Ti3Mo2WSe12 (P-62m)

Ti3Mo2WSe12 was derived from TiMoSe4 (P-6m2; itself made from MoSe2 by substitution) by replacing 33.3% of the Mo by W in an ordered pattern.

Method
Structure relaxed by PBE+D3(BJ) in the program VASP. Relaxed separately: r2SCAN+rVV10 (our DFT code).

Computing times, on virtual CPUs of a shared Intel Xeon (Granite Rapids) server
Method | k-points | One run
PBE+D3(BJ) (VASP) | 7×7×3 | not given
r2SCAN+rVV10 (our DFT code) | 7×7×3 | 92 s on 2 CPUs
One run is the wall time to compute the 18-atom cell from scratch, at fixed geometry with those k-points, plus any analysis of its bands, orbitals and charges, which differs between methods.

The density of states is a broadened average over interpolated bands, and can be 20% or more from the value at the Fermi level itself. A review of the runs doubts the density of states from PBE+D3(BJ) (VASP), as the average over energy may be far from the value at the Fermi level itself, and can even change the other way.

Structure
The crystal is hexagonal (P-62m). Its primitive cell in extended XYZ format, in Å:
18
Lattice="0 5.0333 -2.906 0 -5.0333 -2.906 -12.5185 0 0" pbc="T T T"
Ti -6.259 -3.356 -3.875
Ti -6.259 0 -3.875
Ti -6.259 -1.678 -0.969
Se -4.62 -3.356 -1.937
Se -4.62 0 -1.937
Se -4.62 3.356 -1.937
Se -10.869 -3.356 -3.874
Se -10.869 0.001 -3.875
Se -10.869 -1.679 -0.969
Se -7.899 -3.356 -1.937
Se -7.898 0 -1.937
Se -7.898 3.356 -1.937
Se -1.65 -3.356 -3.874
Se -1.65 0.001 -3.875
Se -1.65 -1.679 -0.969
W 0 -3.356 -1.937
Mo 0 0 -1.937
Mo 0 3.356 -1.937

Properties
Property | PBE+D3(BJ) | r2SCAN+rVV10
Formation energy (eV/atom) | −0.801 | −0.925
Volume per atom (Å³) | 20.34 | 21.42
Density of states within 0.4 eV of E_F (states/eV per atom) | 0.31 | 0.22

It has no band gap in PBE+D3(BJ), and the states at the Fermi level are mainly Ti d and Se p. The tight-binding model GFN1-xTB disagrees on the density of states within 0.4 eV of E_F, giving 0.57 states/eV per atom.